Relaxed structures: PbFCl

In PbFCl, every Pb atom was replaced by Ca, Sn or Ba. Each began in the structure of PbFCl, and the atoms and the lattice relaxed within its symmetry.

PbFCl (P4/nmm), relaxed in AM05 (SIESTA):
{"group": "P4/nmm", "origin": 2, "cell": {"a": 4.117, "c": 7.216}, "sites": [["Cl", "2c", 0.25, 0.25, 0.3538], ["F", "2a", 0.25, 0.75, 0], ["Pb", "2c", 0.25, 0.25, 0.7927]]}

CaFCl (P4/nmm), relaxed in AM05 (SIESTA):
{"group": "P4/nmm", "origin": 2, "cell": {"a": 3.887, "c": 6.789}, "sites": [["Ca", "2c", 0.25, 0.25, 0.8053], ["Cl", "2c", 0.25, 0.25, 0.3565], ["F", "2a", 0.25, 0.75, 0]]}

SnFCl (P4/nmm), unstable to distortion according to a learned potential, relaxed in PBEsol (GPAW):
{"group": "P4/nmm", "origin": 2, "cell": {"a": 3.966, "c": 7.222}, "sites": [["Cl", "2c", 0.25, 0.25, 0.3493], ["F", "2a", 0.25, 0.75, 0], ["Sn", "2c", 0.25, 0.25, 0.7955]]}

SnFCl (P4/nmm), unstable to distortion according to a learned potential, relaxed in AM05 (SIESTA):
{"group": "P4/nmm", "origin": 2, "cell": {"a": 4.018, "c": 7.234}, "sites": [["Cl", "2c", 0.25, 0.25, 0.3507], ["F", "2a", 0.25, 0.75, 0], ["Sn", "2c", 0.25, 0.25, 0.7949]]}

BaFCl (P4/nmm), relaxed in AM05 (SIESTA):
{"group": "P4/nmm", "origin": 2, "cell": {"a": 4.392, "c": 7.227}, "sites": [["Ba", "2c", 0.25, 0.25, 0.7957], ["Cl", "2c", 0.25, 0.25, 0.3528], ["F", "2a", 0.25, 0.75, 0]]}

SnFCl (P4/nmm), held on the lattice of PbFCl, relaxed in PBEsol (GPAW):
{"group": "P4/nmm", "origin": 2, "cell": {"a": 4.061, "c": 7.189}, "sites": [["Cl", "2c", 0.25, 0.25, 0.3455], ["F", "2a", 0.25, 0.75, 0], ["Sn", "2c", 0.25, 0.25, 0.798]]}

SnFCl (P4/nmm), held on the lattice of PbFCl, relaxed in r2SCAN (VASP):
{"group": "P4/nmm", "origin": 2, "cell": {"a": 4.107, "c": 7.251}, "sites": [["Cl", "2c", 0.25, 0.25, 0.3407], ["F", "2a", 0.25, 0.75, 0], ["Sn", "2c", 0.25, 0.25, 0.8017]]}

SnFCl (P4/nmm), held on the lattice of PbFCl, relaxed in AM05 (SIESTA):
{"group": "P4/nmm", "origin": 2, "cell": {"a": 4.116, "c": 7.218}, "sites": [["Cl", "2c", 0.25, 0.25, 0.3465], ["F", "2a", 0.25, 0.75, 0], ["Sn", "2c", 0.25, 0.25, 0.798]]}
